Relaxed structures: Ca2BiI

The I and Bi atoms of Ca2BiI were arranged in different patterns on the sites that they share. All patterns used one cell of 16 atoms with 8 of these sites, and the atoms and the lattice relaxed.

Ca2BiI (R-3m), relaxed in r2SCAN (VASP):
{"group": "R-3m", "cell": {"a": 4.69, "c": 22.704}, "sites": [["Bi", "3a", 0, 0, 0], ["Ca", "6c", 0, 0, 0.2636], ["I", "3b", 0, 0, 0.5]]}

Ca2BiI (R-3m), relaxed in PBEsol (VASP):
{"group": "R-3m", "cell": {"a": 4.63, "c": 22.248}, "sites": [["Bi", "3a", 0, 0, 0], ["Ca", "6c", 0, 0, 0.2624], ["I", "3b", 0, 0, 0.5]]}

Ca2BiI (P4/mmm), P2/m order with 67% unlike pairs, relaxed in r2SCAN (VASP):
{"group": "P4/mmm", "cell": {"a": 4.653, "c": 6.359}, "sites": [["Bi", "1a", 0, 0, 0], ["Ca", "1b", 0, 0, 0.5], ["Ca", "1c", 0.5, 0.5, 0], ["I", "1d", 0.5, 0.5, 0.5]]}

Ca2BiI (P4/mmm), P2/m order with 67% unlike pairs, relaxed in PBEsol (VASP):
{"group": "P4/mmm", "cell": {"a": 4.575, "c": 6.29}, "sites": [["Bi", "1a", 0, 0, 0], ["Ca", "1b", 0, 0, 0.5], ["Ca", "1c", 0.5, 0.5, 0], ["I", "1d", 0.5, 0.5, 0.5]]}

Ca2BiI (Imma), relaxed in PBEsol (VASP):
{"group": "Imma", "cell": {"a": 9.133, "b": 13.023, "c": 9.062}, "sites": [["Bi", "4a", 0, 0, 0], ["Bi", "4c", 0.25, 0.25, 0.25], ["Ca", "4e", 0, 0.25, 0.0171], ["Ca", "4e", 0, 0.25, 0.4719], ["Ca", "8g", 0.25, 0.0129, 0.25], ["I", "4b", 0, 0, 0.5], ["I", "4d", 0.25, 0.25, 0.75]]}

Ca2BiI (R-3m), P2/m order with 50% unlike pairs, relaxed in r2SCAN (VASP):
{"group": "R-3m", "cell": {"a": 4.69, "c": 22.704}, "sites": [["Bi", "3b", 0, 0, 0.5], ["Ca", "6c", 0, 0, 0.2364], ["I", "3a", 0, 0, 0]]}

Ca2BiI (started in R-3m), P2/m order with 50% unlike pairs, relaxed in PBEsol (VASP):
{"group": "C2/m", "cell": {"a": 8.021, "b": 4.63, "c": 7.885, "beta": 109.85}, "sites": [["Bi", "2d", 0, 0.5, 0.5], ["Ca", "4i", 0.2377, 0, 0.7129], ["I", "2a", 0, 0, 0]]}
